Relaxed structures: Pb4SSe3

In Pb4SSe3, every Pb atom was replaced by Zn or Sn. Each began in the structure of Pb4SSe3, and the atoms and the lattice relaxed within its symmetry.

Pb4SSe3 (Pmmm), relaxed in r2SCAN+SOC:
{"group": "Pmmm", "cell": {"a": 4.319, "b": 6.135, "c": 8.64}, "sites": [["Pb", "1a", 0, 0, 0], ["Pb", "1c", 0, 0, 0.5], ["Pb", "2t", 0.5, 0.5, 0.2423], ["S", "1e", 0, 0.5, 0], ["Se", "1g", 0, 0.5, 0.5], ["Se", "2s", 0.5, 0, 0.2492]]}

Pb4SSe3 (Pmmm), relaxed in HSE06:
{"group": "Pmmm", "cell": {"a": 4.323, "b": 6.141, "c": 8.651}, "sites": [["Pb", "1a", 0, 0, 0], ["Pb", "1c", 0, 0, 0.5], ["Pb", "2t", 0.5, 0.5, 0.2423], ["S", "1e", 0, 0.5, 0], ["Se", "1g", 0, 0.5, 0.5], ["Se", "2s", 0.5, 0, 0.2492]]}

Zn4SSe3 (Pmmm), unstable to distortion according to a learned potential, relaxed in r2SCAN:
{"group": "Pmmm", "cell": {"a": 3.704, "b": 5.264, "c": 7.445}, "sites": [["S", "1e", 0, 0.5, 0], ["Se", "1g", 0, 0.5, 0.5], ["Se", "2s", 0.5, 0, 0.2465], ["Zn", "1a", 0, 0, 0], ["Zn", "1c", 0, 0, 0.5], ["Zn", "2t", 0.5, 0.5, 0.2368]]}

Zn4SSe3 (Pmmm), unstable to distortion according to a learned potential, relaxed in PBEsol:
{"group": "Pmmm", "cell": {"a": 3.669, "b": 5.215, "c": 7.394}, "sites": [["S", "1e", 0, 0.5, 0], ["Se", "1g", 0, 0.5, 0.5], ["Se", "2s", 0.5, 0, 0.2467], ["Zn", "1a", 0, 0, 0], ["Zn", "1c", 0, 0, 0.5], ["Zn", "2t", 0.5, 0.5, 0.2358]]}

Zn4SSe3 (Pmmm), unstable to distortion according to a learned potential, relaxed in HSE06:
{"group": "Pmmm", "cell": {"a": 3.721, "b": 5.273, "c": 7.465}, "sites": [["S", "1e", 0, 0.5, 0], ["Se", "1g", 0, 0.5, 0.5], ["Se", "2s", 0.5, 0, 0.2465], ["Zn", "1a", 0, 0, 0], ["Zn", "1c", 0, 0, 0.5], ["Zn", "2t", 0.5, 0.5, 0.2374]]}

Sn4SSe3 (Pmmm), relaxed in r2SCAN+SOC:
{"group": "Pmmm", "cell": {"a": 4.205, "b": 5.979, "c": 8.412}, "sites": [["S", "1e", 0, 0.5, 0], ["Se", "1g", 0, 0.5, 0.5], ["Se", "2s", 0.5, 0, 0.2494], ["Sn", "1a", 0, 0, 0], ["Sn", "1c", 0, 0, 0.5], ["Sn", "2t", 0.5, 0.5, 0.2419]]}

Sn4SSe3 (Pmmm), relaxed in HSE06:
{"group": "Pmmm", "cell": {"a": 4.203, "b": 5.978, "c": 8.409}, "sites": [["S", "1e", 0, 0.5, 0], ["Se", "1g", 0, 0.5, 0.5], ["Se", "2s", 0.5, 0, 0.2495], ["Sn", "1a", 0, 0, 0], ["Sn", "1c", 0, 0, 0.5], ["Sn", "2t", 0.5, 0.5, 0.2419]]}

Sn4SSe3 (Pmmm), held on the lattice of Pb4SSe3, relaxed in r2SCAN:
{"group": "Pmmm", "cell": {"a": 4.328, "b": 6.146, "c": 8.659}, "sites": [["S", "1e", 0, 0.5, 0], ["Se", "1g", 0, 0.5, 0.5], ["Se", "2s", 0.5, 0, 0.249], ["Sn", "1a", 0, 0, 0], ["Sn", "1c", 0, 0, 0.5], ["Sn", "2t", 0.5, 0.5, 0.242]]}

Sn4SSe3 (Pmmm), held on the lattice of Pb4SSe3, relaxed in PBEsol:
{"group": "Pmmm", "cell": {"a": 4.273, "b": 6.073, "c": 8.55}, "sites": [["S", "1e", 0, 0.5, 0], ["Se", "1g", 0, 0.5, 0.5], ["Se", "2s", 0.5, 0, 0.2493], ["Sn", "1a", 0, 0, 0], ["Sn", "1c", 0, 0, 0.5], ["Sn", "2t", 0.5, 0.5, 0.2417]]}

Sn4SSe3 (Pmmm), held on the lattice of Pb4SSe3, relaxed in HSE06:
{"group": "Pmmm", "cell": {"a": 4.323, "b": 6.141, "c": 8.65}, "sites": [["S", "1e", 0, 0.5, 0], ["Se", "1g", 0, 0.5, 0.5], ["Se", "2s", 0.5, 0, 0.2491], ["Sn", "1a", 0, 0, 0], ["Sn", "1c", 0, 0, 0.5], ["Sn", "2t", 0.5, 0.5, 0.242]]}
